Relaxed structures: CsPbBr2Cl

Biaxial strain was applied to CsPbBr2Cl in the (100) plane. Positive strain is tensile. The atoms and the rest of the lattice relaxed, so that the only stress is the imposed one.

CsPbBr2Cl (P4/mmm), unstable to distortion according to a learned potential, relaxed in WC (SIESTA):
{"group": "P4/mmm", "cell": {"a": 5.913, "c": 5.63}, "sites": [["Br", "2f", 0, 0.5, 0], ["Cl", "1b", 0, 0, 0.5], ["Cs", "1d", 0.5, 0.5, 0.5], ["Pb", "1a", 0, 0, 0]]}

CsPbBr2Cl (P4/mmm), -1.6% biaxial strain in the (100) plane, relaxed in r2SCAN (VASP):
{"group": "Pmmm", "cell": {"a": 5.568, "b": 5.86, "c": 5.982}, "sites": [["Br", "1c", 0, 0, 0.5], ["Br", "1e", 0, 0.5, 0], ["Cl", "1b", 0.5, 0, 0], ["Cs", "1h", 0.5, 0.5, 0.5], ["Pb", "1a", 0, 0, 0]]}

CsPbBr2Cl (P4/mmm), -1.6% biaxial strain in the (100) plane, relaxed in PBEsol (VASP):
{"group": "Pmmm", "cell": {"a": 5.514, "b": 5.801, "c": 5.92}, "sites": [["Br", "1c", 0, 0, 0.5], ["Br", "1e", 0, 0.5, 0], ["Cl", "1b", 0.5, 0, 0], ["Cs", "1h", 0.5, 0.5, 0.5], ["Pb", "1a", 0, 0, 0]]}

CsPbBr2Cl (P4/mmm), -1.6% biaxial strain in the (100) plane, relaxed in WC (SIESTA):
{"group": "Pmmm", "cell": {"a": 5.539, "b": 5.819, "c": 5.935}, "sites": [["Br", "1c", 0, 0, 0.5], ["Br", "1e", 0, 0.5, 0], ["Cl", "1b", 0.5, 0, 0], ["Cs", "1h", 0.5, 0.5, 0.5], ["Pb", "1a", 0, 0, 0]]}

CsPbBr2Cl (P4/mmm), -0.8% biaxial strain in the (100) plane, relaxed in r2SCAN (VASP):
{"group": "Pmmm", "cell": {"a": 5.614, "b": 5.907, "c": 5.968}, "sites": [["Br", "1c", 0, 0, 0.5], ["Br", "1e", 0, 0.5, 0], ["Cl", "1b", 0.5, 0, 0], ["Cs", "1h", 0.5, 0.5, 0.5], ["Pb", "1a", 0, 0, 0]]}

CsPbBr2Cl (P4/mmm), -0.8% biaxial strain in the (100) plane, relaxed in PBEsol (VASP):
{"group": "Pmmm", "cell": {"a": 5.558, "b": 5.848, "c": 5.907}, "sites": [["Br", "1c", 0, 0, 0.5], ["Br", "1e", 0, 0.5, 0], ["Cl", "1b", 0.5, 0, 0], ["Cs", "1h", 0.5, 0.5, 0.5], ["Pb", "1a", 0, 0, 0]]}

CsPbBr2Cl (P4/mmm), -0.8% biaxial strain in the (100) plane, relaxed in WC (SIESTA):
{"group": "Pmmm", "cell": {"a": 5.584, "b": 5.866, "c": 5.924}, "sites": [["Br", "1c", 0, 0, 0.5], ["Br", "1e", 0, 0.5, 0], ["Cl", "1b", 0.5, 0, 0], ["Cs", "1h", 0.5, 0.5, 0.5], ["Pb", "1a", 0, 0, 0]]}

CsPbBr2Cl (P4/mmm), +0.8% biaxial strain in the (100) plane, relaxed in r2SCAN (VASP):
{"group": "Pmmm", "cell": {"a": 5.704, "b": 5.942, "c": 6.003}, "sites": [["Br", "1c", 0, 0, 0.5], ["Br", "1e", 0, 0.5, 0], ["Cl", "1b", 0.5, 0, 0], ["Cs", "1h", 0.5, 0.5, 0.5], ["Pb", "1a", 0, 0, 0]]}

CsPbBr2Cl (P4/mmm), +0.8% biaxial strain in the (100) plane, relaxed in PBEsol (VASP):
{"group": "Pmmm", "cell": {"a": 5.648, "b": 5.883, "c": 5.942}, "sites": [["Br", "1c", 0, 0, 0.5], ["Br", "1e", 0, 0.5, 0], ["Cl", "1b", 0.5, 0, 0], ["Cs", "1h", 0.5, 0.5, 0.5], ["Pb", "1a", 0, 0, 0]]}

CsPbBr2Cl (P4/mmm), +0.8% biaxial strain in the (100) plane, relaxed in WC (SIESTA):
{"group": "Pmmm", "cell": {"a": 5.674, "b": 5.903, "c": 5.961}, "sites": [["Br", "1c", 0, 0, 0.5], ["Br", "1e", 0, 0.5, 0], ["Cl", "1b", 0.5, 0, 0], ["Cs", "1h", 0.5, 0.5, 0.5], ["Pb", "1a", 0, 0, 0]]}

CsPbBr2Cl (P4/mmm), +1.6% biaxial strain in the (100) plane, relaxed in r2SCAN (VASP):
{"group": "Pmmm", "cell": {"a": 5.749, "b": 5.929, "c": 6.05}, "sites": [["Br", "1c", 0, 0, 0.5], ["Br", "1e", 0, 0.5, 0], ["Cl", "1b", 0.5, 0, 0], ["Cs", "1h", 0.5, 0.5, 0.5], ["Pb", "1a", 0, 0, 0]]}

CsPbBr2Cl (P4/mmm), +1.6% biaxial strain in the (100) plane, relaxed in PBEsol (VASP):
{"group": "Pmmm", "cell": {"a": 5.693, "b": 5.871, "c": 5.99}, "sites": [["Br", "1c", 0, 0, 0.5], ["Br", "1e", 0, 0.5, 0], ["Cl", "1b", 0.5, 0, 0], ["Cs", "1h", 0.5, 0.5, 0.5], ["Pb", "1a", 0, 0, 0]]}

CsPbBr2Cl (P4/mmm), +1.6% biaxial strain in the (100) plane, relaxed in WC (SIESTA):
{"group": "Pmmm", "cell": {"a": 5.719, "b": 5.893, "c": 6.008}, "sites": [["Br", "1c", 0, 0, 0.5], ["Br", "1e", 0, 0.5, 0], ["Cl", "1b", 0.5, 0, 0], ["Cs", "1h", 0.5, 0.5, 0.5], ["Pb", "1a", 0, 0, 0]]}

CsPbBr2Cl (P4/mmm), +1.6% biaxial strain in the (100) plane, other dimensions held, relaxed in r2SCAN (VASP):
{"group": "Pmmm", "cell": {"a": 5.749, "b": 5.955, "c": 6.05}, "sites": [["Br", "1c", 0, 0, 0.5], ["Br", "1e", 0, 0.5, 0], ["Cl", "1b", 0.5, 0, 0], ["Cs", "1h", 0.5, 0.5, 0.5], ["Pb", "1a", 0, 0, 0]]}

CsPbBr2Cl (P4/mmm), +1.6% biaxial strain in the (100) plane, other dimensions held, relaxed in PBEsol (VASP):
{"group": "Pmmm", "cell": {"a": 5.693, "b": 5.895, "c": 5.99}, "sites": [["Br", "1c", 0, 0, 0.5], ["Br", "1e", 0, 0.5, 0], ["Cl", "1b", 0.5, 0, 0], ["Cs", "1h", 0.5, 0.5, 0.5], ["Pb", "1a", 0, 0, 0]]}

CsPbBr2Cl (P4/mmm), +1.6% biaxial strain in the (100) plane, other dimensions held, relaxed in WC (SIESTA):
{"group": "Pmmm", "cell": {"a": 5.719, "b": 5.914, "c": 6.008}, "sites": [["Br", "1c", 0, 0, 0.5], ["Br", "1e", 0, 0.5, 0], ["Cl", "1b", 0.5, 0, 0], ["Cs", "1h", 0.5, 0.5, 0.5], ["Pb", "1a", 0, 0, 0]]}
